Relaxed structures: Cd2Hg4S3Se3

In Cd2Hg4S3Se3, a fraction x of the Hg atoms was replaced by Zn. Every composition used one cell of 12 atoms with 4 of these sites, and the atoms and the lattice relaxed.

Cd2Hg4S3Se3 (Cm), relaxed in LDA (Quantum ESPRESSO):
{"group": "Cm", "cell": {"a": 18.183, "b": 4.193, "c": 8.382, "beta": 103.34}, "sites": [["Cd", "2a", 0.1711, 0.5, 0.8372], ["Cd", "2a", 0.1736, 0.5, 0.3354], ["Hg", "2a", 0.0024, 0, 0.4996], ["Hg", "2a", 0.3293, 0, 0.671], ["Hg", "2a", 0.3304, 0, 0.1592], ["Hg", "2a", 0.4932, 0.5, 0.9974], ["S", "2a", 0.2492, 0.5, 0.6269], ["S", "2a", 0.2509, 0.5, 0.1234], ["S", "2a", 0.4137, 0, 0.9565], ["Se", "2a", 0.0852, 0, 0.7978], ["Se", "2a", 0.0869, 0, 0.2878], ["Se", "2a", 0.4142, 0, 0.4578]]}

Cd2Hg4S3Se3 (Cm), relaxed in AM05 (SIESTA):
{"group": "Cm", "cell": {"a": 18.531, "b": 4.278, "c": 8.55, "beta": 103.37}, "sites": [["Cd", "2a", 0.1713, 0.5, 0.8374], ["Cd", "2a", 0.1739, 0.5, 0.3354], ["Hg", "2a", 0.0028, 0, 0.4997], ["Hg", "2a", 0.3288, 0, 0.6716], ["Hg", "2a", 0.3299, 0, 0.1582], ["Hg", "2a", 0.4934, 0.5, 0.9975], ["S", "2a", 0.2492, 0.5, 0.627], ["S", "2a", 0.251, 0.5, 0.1233], ["S", "2a", 0.4136, 0, 0.9566], ["Se", "2a", 0.0852, 0, 0.7978], ["Se", "2a", 0.087, 0, 0.2877], ["Se", "2a", 0.414, 0, 0.4577]]}

Cd2ZnHg3S3Se3 (Cm), relaxed in PBEsol (VASP):
{"group": "Cm", "cell": {"a": 18.222, "b": 4.158, "c": 8.396, "beta": 103.44}, "sites": [["Cd", "2a", 0.3272, 0, 0.669], ["Cd", "2a", 0.3333, 0, 0.1601], ["Hg", "2a", 0.1641, 0.5, 0.8473], ["Hg", "2a", 0.1689, 0.5, 0.3186], ["Hg", "2a", 0.4965, 0.5, 0.5022], ["S", "2a", 0.074, 0.5, 0.0386], ["S", "2a", 0.2471, 0, 0.8786], ["S", "2a", 0.2539, 0, 0.3708], ["Se", "2a", 0.0875, 0.5, 0.5407], ["Se", "2a", 0.4188, 0.5, 0.7288], ["Se", "2a", 0.4225, 0.5, 0.193], ["Zn", "2a", 0.006, 0, 0.0023]]}

Cd2Zn2Hg2S3Se3 (Cm), relaxed in PBEsol (VASP):
{"group": "Cm", "cell": {"a": 17.979, "b": 4.105, "c": 8.252, "beta": 103.36}, "sites": [["Cd", "2a", 0.3253, 0, 0.6669], ["Cd", "2a", 0.3295, 0, 0.1586], ["Hg", "2a", 0.0093, 0, 0.9966], ["Hg", "2a", 0.1641, 0.5, 0.3383], ["S", "2a", 0.0942, 0.5, 0.0322], ["S", "2a", 0.2392, 0, 0.8698], ["S", "2a", 0.2491, 0, 0.3713], ["Se", "2a", 0.0794, 0.5, 0.558], ["Se", "2a", 0.4172, 0.5, 0.6988], ["Se", "2a", 0.4236, 0.5, 0.2177], ["Zn", "2a", 0.0005, 0, 0.5042], ["Zn", "2a", 0.1685, 0.5, 0.8375]]}

Cd2Zn2Hg2S3Se3 (Cm), relaxed in LDA (Quantum ESPRESSO):
{"group": "Cm", "cell": {"a": 17.745, "b": 4.05, "c": 8.144, "beta": 103.4}, "sites": [["Cd", "2a", 0.1705, 0.5, 0.842], ["Cd", "2a", 0.1748, 0.5, 0.3332], ["Hg", "2a", 0.3362, 0, 0.6612], ["Hg", "2a", 0.4906, 0.5, 0.0031], ["S", "2a", 0.2508, 0.5, 0.6291], ["S", "2a", 0.2609, 0.5, 0.1305], ["S", "2a", 0.4056, 0, 0.9678], ["Se", "2a", 0.0764, 0, 0.7822], ["Se", "2a", 0.0828, 0, 0.3014], ["Se", "2a", 0.4208, 0, 0.4413], ["Zn", "2a", 0.3312, 0, 0.1626], ["Zn", "2a", 0.4995, 0.5, 0.4956]]}

Cd2Zn2Hg2S3Se3 (Cm), relaxed in AM05 (SIESTA):
{"group": "Cm", "cell": {"a": 18.05, "b": 4.148, "c": 8.315, "beta": 103.31}, "sites": [["Cd", "2a", 0.3244, 0, 0.6656], ["Cd", "2a", 0.3299, 0, 0.1605], ["Hg", "2a", 0.0098, 0, 0.9939], ["Hg", "2a", 0.1651, 0.5, 0.3374], ["S", "2a", 0.0936, 0.5, 0.0333], ["S", "2a", 0.2401, 0, 0.8717], ["S", "2a", 0.2488, 0, 0.3713], ["Se", "2a", 0.0799, 0.5, 0.5578], ["Se", "2a", 0.416, 0.5, 0.6991], ["Se", "2a", 0.4235, 0.5, 0.2157], ["Zn", "2a", 0.1691, 0.5, 0.8394], ["Zn", "2a", 0.4998, 0.5, 0.5041]]}

Cd2Zn3HgS3Se3 (Cm), relaxed in PBEsol (VASP):
{"group": "Cm", "cell": {"a": 17.803, "b": 4.03, "c": 8.105, "beta": 103.17}, "sites": [["Cd", "2a", 0.1751, 0.5, 0.34], ["Cd", "2a", 0.1757, 0.5, 0.835], ["Hg", "2a", 0.4903, 0.5, 0.9953], ["S", "2a", 0.2606, 0.5, 0.131], ["S", "2a", 0.2636, 0.5, 0.6308], ["S", "2a", 0.4013, 0, 0.9518], ["Se", "2a", 0.0796, 0, 0.3014], ["Se", "2a", 0.0797, 0, 0.7785], ["Se", "2a", 0.4136, 0, 0.4559], ["Zn", "2a", 0.332, 0, 0.164], ["Zn", "2a", 0.334, 0, 0.6691], ["Zn", "2a", 0.4945, 0.5, 0.4972]]}

Cd2Zn4S3Se3 (Cm), relaxed in r2SCAN (VASP):
{"group": "Cm", "cell": {"a": 17.666, "b": 3.987, "c": 8.038, "beta": 103.16}, "sites": [["Cd", "2a", 0.1707, 0.5, 0.8361], ["Cd", "2a", 0.1743, 0.5, 0.3358], ["S", "2a", 0.2623, 0.5, 0.6345], ["S", "2a", 0.263, 0.5, 0.1276], ["S", "2a", 0.414, 0, 0.9574], ["Se", "2a", 0.072, 0, 0.7894], ["Se", "2a", 0.0744, 0, 0.2843], ["Se", "2a", 0.413, 0, 0.4561], ["Zn", "2a", 0.3362, 0, 0.1592], ["Zn", "2a", 0.3362, 0, 0.677], ["Zn", "2a", 0.489, 0.5, 0.9962], ["Zn", "2a", 0.4949, 0.5, 0.4964]]}

Cd2Zn4S3Se3 (Cm), relaxed in PBEsol (VASP):
{"group": "Cm", "cell": {"a": 17.548, "b": 3.964, "c": 7.992, "beta": 103.17}, "sites": [["Cd", "2a", 0.1709, 0.5, 0.8367], ["Cd", "2a", 0.1744, 0.5, 0.3358], ["S", "2a", 0.2618, 0.5, 0.6343], ["S", "2a", 0.2629, 0.5, 0.1279], ["S", "2a", 0.4139, 0, 0.9571], ["Se", "2a", 0.0724, 0, 0.7898], ["Se", "2a", 0.0747, 0, 0.2839], ["Se", "2a", 0.413, 0, 0.4563], ["Zn", "2a", 0.3357, 0, 0.6767], ["Zn", "2a", 0.3361, 0, 0.1591], ["Zn", "2a", 0.4889, 0.5, 0.9959], ["Zn", "2a", 0.4954, 0.5, 0.4965]]}
